Relaxed structures: IrPd2Ni5Si8

A uniaxial stress strained IrPd2Ni5Si8 along [100]. Positive strain is tensile. Indices refer to the conventional cell of the ordered crystal (Pm). The atoms and the rest of the lattice relaxed, so that the only stress is the imposed one.

IrPd2Ni5Si8 (Pm), -0.75% uniaxial strain along [100], relaxed in PBE:
{"group": "Pm", "cell": {"a": 5.282, "b": 3.422, "c": 11.726, "beta": 90.28}, "sites": [["Ir", "1b", 0.9975, 0.5, 0.9009], ["Ni", "1a", 0.5042, 0, 0.1587], ["Ni", "1a", 0.5066, 0, 0.6525], ["Ni", "1b", 0.4874, 0.5, 0.3452], ["Ni", "1b", 0.4932, 0.5, 0.8459], ["Ni", "1b", 0.9947, 0.5, 0.4027], ["Pd", "1a", 0.0038, 0, 0.1017], ["Pd", "1a", 0.0052, 0, 0.5904], ["Si", "1a", 0.1856, 0, 0.2979], ["Si", "1a", 0.1915, 0, 0.7879], ["Si", "1a", 0.6725, 0, 0.9592], ["Si", "1a", 0.6735, 0, 0.4512], ["Si", "1b", 0.3356, 0.5, 0.5342], ["Si", "1b", 0.3363, 0.5, 0.0413], ["Si", "1b", 0.804, 0.5, 0.7101], ["Si", "1b", 0.8084, 0.5, 0.2201]]}

IrPd2Ni5Si8 (Pm), +0.75% uniaxial strain along [100], relaxed in PBE:
{"group": "Pm", "cell": {"a": 5.362, "b": 3.379, "c": 11.742, "beta": 90.28}, "sites": [["Ir", "1b", 0.9982, 0.5, 0.901], ["Ni", "1a", 0.5033, 0, 0.1585], ["Ni", "1a", 0.506, 0, 0.6528], ["Ni", "1b", 0.4877, 0.5, 0.3449], ["Ni", "1b", 0.4937, 0.5, 0.8453], ["Ni", "1b", 0.9959, 0.5, 0.4028], ["Pd", "1a", 0.0029, 0, 0.1021], ["Pd", "1a", 0.0048, 0, 0.5905], ["Si", "1a", 0.1863, 0, 0.297], ["Si", "1a", 0.192, 0, 0.7867], ["Si", "1a", 0.6733, 0, 0.9602], ["Si", "1a", 0.6742, 0, 0.4524], ["Si", "1b", 0.3349, 0.5, 0.5332], ["Si", "1b", 0.3352, 0.5, 0.0401], ["Si", "1b", 0.8039, 0.5, 0.711], ["Si", "1b", 0.8078, 0.5, 0.2215]]}

IrPd2Ni5Si8 (Pm), +1.5% uniaxial strain along [100], relaxed in PBE:
{"group": "Pm", "cell": {"a": 5.402, "b": 3.35, "c": 11.772, "beta": 90.29}, "sites": [["Ir", "1b", 0.9985, 0.5, 0.9011], ["Ni", "1a", 0.5028, 0, 0.1584], ["Ni", "1a", 0.5058, 0, 0.6529], ["Ni", "1b", 0.4879, 0.5, 0.3449], ["Ni", "1b", 0.4939, 0.5, 0.8449], ["Ni", "1b", 0.9966, 0.5, 0.4027], ["Pd", "1a", 0.0024, 0, 0.1023], ["Pd", "1a", 0.0046, 0, 0.5906], ["Si", "1a", 0.1865, 0, 0.2961], ["Si", "1a", 0.1922, 0, 0.786], ["Si", "1a", 0.6738, 0, 0.9606], ["Si", "1a", 0.6745, 0, 0.4535], ["Si", "1b", 0.3346, 0.5, 0.5327], ["Si", "1b", 0.3349, 0.5, 0.0392], ["Si", "1b", 0.804, 0.5, 0.7119], ["Si", "1b", 0.8072, 0.5, 0.2222]]}

IrPd2Ni5Si8 (Pm), +1.5% uniaxial strain along [100], other dimensions held, relaxed in PBE:
{"group": "Pm", "cell": {"a": 5.402, "b": 3.403, "c": 11.729, "beta": 90.29}, "sites": [["Ir", "1b", 0.9987, 0.5, 0.9008], ["Ni", "1a", 0.5029, 0, 0.1582], ["Ni", "1a", 0.5054, 0, 0.6529], ["Ni", "1b", 0.4883, 0.5, 0.3451], ["Ni", "1b", 0.4942, 0.5, 0.8454], ["Ni", "1b", 0.9968, 0.5, 0.4026], ["Pd", "1a", 0.0026, 0, 0.1021], ["Pd", "1a", 0.0041, 0, 0.5905], ["Si", "1a", 0.187, 0, 0.2972], ["Si", "1a", 0.1919, 0, 0.7873], ["Si", "1a", 0.6741, 0, 0.4524], ["Si", "1a", 0.6742, 0, 0.9598], ["Si", "1b", 0.334, 0.5, 0.5337], ["Si", "1b", 0.3347, 0.5, 0.0402], ["Si", "1b", 0.8036, 0.5, 0.7108], ["Si", "1b", 0.8075, 0.5, 0.2211]]}
